Relaxed structures: GeSiO4

A uniaxial stress strained GeSiO4 along [001]. Positive strain is tensile. Indices refer to the conventional cell of the ordered crystal (C2). The atoms and the rest of the lattice relaxed, so that the only stress is the imposed one.

GeSiO4 (C2), -1.5% uniaxial strain along [001], relaxed in PBE (Quantum ESPRESSO):
{"group": "C2", "cell": {"a": 5.015, "b": 9.014, "c": 8.387, "beta": 91.19}, "sites": [["Ge", "4c", 0.1042, 0.3354, 0.6943], ["O", "2a", 0, 0.6558, 0], ["O", "2b", 0, 0.3703, 0.5], ["O", "4c", 0.1436, 0.7015, 0.3036], ["O", "4c", 0.1615, 0.2864, 0.1853], ["O", "4c", 0.2337, 0.5025, 0.7682], ["Si", "4c", 0.1041, 0.6612, 0.8193]]}

GeSiO4 (C2), -3% uniaxial strain along [001], relaxed in PBE (Quantum ESPRESSO):
{"group": "C2", "cell": {"a": 4.998, "b": 9.057, "c": 8.259, "beta": 91.06}, "sites": [["Ge", "4c", 0.1141, 0.3355, 0.6948], ["O", "2a", 0, 0.6544, 0], ["O", "2b", 0, 0.3713, 0.5], ["O", "4c", 0.1296, 0.7043, 0.3085], ["O", "4c", 0.1481, 0.2838, 0.1805], ["O", "4c", 0.2434, 0.5027, 0.7677], ["Si", "4c", 0.1135, 0.6609, 0.8187]]}

GeSiO4 (C2), -4.5% uniaxial strain along [001], relaxed in PBE (Quantum ESPRESSO):
{"group": "C2", "cell": {"a": 4.986, "b": 9.096, "c": 8.131, "beta": 90.98}, "sites": [["Ge", "4c", 0.1226, 0.3356, 0.6953], ["O", "2a", 0, 0.6535, 0], ["O", "2b", 0, 0.3731, 0.5], ["O", "4c", 0.1183, 0.7064, 0.3127], ["O", "4c", 0.1375, 0.2816, 0.177], ["O", "4c", 0.2483, 0.0026, 0.2323], ["Si", "4c", 0.1214, 0.6605, 0.8179]]}

GeSiO4 (C2), -4.5% uniaxial strain along [001], other dimensions held, relaxed in PBE (Quantum ESPRESSO):
{"group": "C2", "cell": {"a": 5.032, "b": 8.968, "c": 8.131, "beta": 91.21}, "sites": [["Ge", "4c", 0.1205, 0.3341, 0.6956], ["O", "2a", 0, 0.6563, 0], ["O", "2b", 0, 0.3726, 0.5], ["O", "4c", 0.1218, 0.7036, 0.3123], ["O", "4c", 0.1417, 0.2843, 0.1784], ["O", "4c", 0.2476, 0.0021, 0.2306], ["Si", "4c", 0.1196, 0.6614, 0.8181]]}
